Relaxed structures: NbWSi4

One point defect at a time was put into NbWSi4: Si vacancy (next to 3 Nb, 5 Si and 2 W); Nb-on-W antisite. The perfect cell has 36 atoms. Its lattice was held, and the atoms relaxed.

A neutral Si vacancy (next to 3 Nb, 5 Si and 2 W) in NbWSi4 (Cmmm), 36-atom cell, relaxed in r2SCAN (VASP):
{"group": "Imm2", "cell": {"a": 9.168, "b": 13.756, "c": 7.98}, "sites": [["Nb", "2a", 0, 0, 0.2498], ["Nb", "2b", 0, 0.5, 0.7548], ["Nb", "4d", 0, 0.1668, 0.749], ["Nb", "4d", 0, 0.3357, 0.2474], ["Si", "2a", 0, 0, 0.5824], ["Si", "2a", 0, 0, 0.9174], ["Si", "2b", 0, 0.5, 0.415], ["Si", "4c", 0.2458, 0, 0.4184], ["Si", "4c", 0.2478, 0.5, 0.5842], ["Si", "4d", 0, 0.1668, 0.0841], ["Si", "4d", 0, 0.167, 0.4156], ["Si", "4d", 0, 0.3298, 0.9141], ["Si", "4d", 0, 0.3348, 0.5833], ["Si", "8e", 0.2464, 0.3376, 0.0832], ["Si", "8e", 0.2499, 0.1667, 0.917], ["W", "4c", 0.2416, 0, 0.7536], ["W", "8e", 0.2493, 0.1674, 0.2493]]}

A neutral Nb-on-W antisite in NbWSi4 (Cmmm), 36-atom cell, relaxed in r2SCAN (VASP):
{"group": "Immm", "cell": {"a": 7.98, "b": 9.168, "c": 13.756}, "sites": [["Nb", "2a", 0, 0, 0], ["Nb", "4h", 0, 0.2496, 0.5], ["Nb", "8l", 0, 0.2499, 0.1665], ["Si", "4e", 0.1649, 0.5, 0.5], ["Si", "4f", 0.1668, 0, 0.5], ["Si", "8m", 0.167, 0.5, 0.1662], ["Si", "8m", 0.1675, 0, 0.1681], ["Si", "8n", 0.1678, 0.2523, 0], ["Si", "16o", 0.1664, 0.2498, 0.3334], ["W", "2d", 0, 0.5, 0], ["W", "4i", 0, 0, 0.3339], ["W", "4j", 0, 0.5, 0.3322]]}
